Relaxed structures: MnNi6Ga

In MnNi6Ga, one Ni atom in 24 (next to 4 Mn and 8 Ni) was replaced by Fe or Cu. All runs used one cell of 32 atoms, in which the atoms and the lattice relaxed.

MnNi6Ga (P4/mmm), spin-polarized, relaxed in r2SCAN:
{"group": "P4/mmm", "cell": {"a": 3.555, "c": 7.04}, "sites": [["Ga", "1b", 0, 0, 0.5], ["Mn", "1a", 0, 0, 0], ["Ni", "1c", 0.5, 0.5, 0], ["Ni", "1d", 0.5, 0.5, 0.5], ["Ni", "4i", 0, 0.5, 0.2511]]}

Fe substituting for Ni (next to 4 Mn and 8 Ni) in MnNi6Ga (P4/mmm), 1 in 24, spin-polarized, relaxed in r2SCAN:
{"group": "I4/mmm", "cell": {"a": 7.179, "c": 13.918}, "sites": [["Fe", "2a", 0, 0, 0], ["Ga", "8f", 0.25, 0.25, 0.25], ["Mn", "8h", 0.2425, 0.2425, 0.5], ["Ni", "2b", 0, 0, 0.5], ["Ni", "4c", 0, 0.5, 0], ["Ni", "4d", 0, 0.5, 0.25], ["Ni", "4e", 0, 0, 0.2477], ["Ni", "16n", 0, 0.2496, 0.3729], ["Ni", "16n", 0, 0.2509, 0.1238]]}

Fe substituting for Ni (next to 4 Mn and 8 Ni) in MnNi6Ga (P4/mmm), 1 in 24, spin-polarized, relaxed in PBEsol:
{"group": "I4/mmm", "cell": {"a": 7.057, "c": 13.97}, "sites": [["Fe", "2b", 0, 0, 0.5], ["Ga", "8f", 0.25, 0.25, 0.25], ["Mn", "8h", 0.2481, 0.2481, 0], ["Ni", "2a", 0, 0, 0], ["Ni", "4c", 0, 0.5, 0], ["Ni", "4d", 0, 0.5, 0.25], ["Ni", "4e", 0, 0, 0.2506], ["Ni", "16n", 0, 0.2499, 0.1241], ["Ni", "16n", 0, 0.2505, 0.3768]]}

Cu substituting for Ni (next to 4 Mn and 8 Ni) in MnNi6Ga (P4/mmm), 1 in 24, spin-polarized, relaxed in r2SCAN:
{"group": "I4/mmm", "cell": {"a": 7.132, "c": 14.036}, "sites": [["Cu", "2b", 0, 0, 0.5], ["Ga", "8f", 0.25, 0.25, 0.25], ["Mn", "8h", 0.2478, 0.2478, 0], ["Ni", "2a", 0, 0, 0], ["Ni", "4c", 0, 0.5, 0], ["Ni", "4d", 0, 0.5, 0.25], ["Ni", "4e", 0, 0, 0.2506], ["Ni", "16n", 0, 0.2499, 0.1261], ["Ni", "16n", 0, 0.2507, 0.3741]]}

Cu substituting for Ni (next to 4 Mn and 8 Ni) in MnNi6Ga (P4/mmm), 1 in 24, spin-polarized, relaxed in PBEsol:
{"group": "I4/mmm", "cell": {"a": 7.074, "c": 13.93}, "sites": [["Cu", "2b", 0, 0, 0.5], ["Ga", "8f", 0.25, 0.25, 0.25], ["Mn", "8h", 0.2477, 0.2477, 0], ["Ni", "2a", 0, 0, 0], ["Ni", "4c", 0, 0.5, 0], ["Ni", "4d", 0, 0.5, 0.25], ["Ni", "4e", 0, 0, 0.2506], ["Ni", "16n", 0, 0.2499, 0.1244], ["Ni", "16n", 0, 0.2509, 0.3758]]}
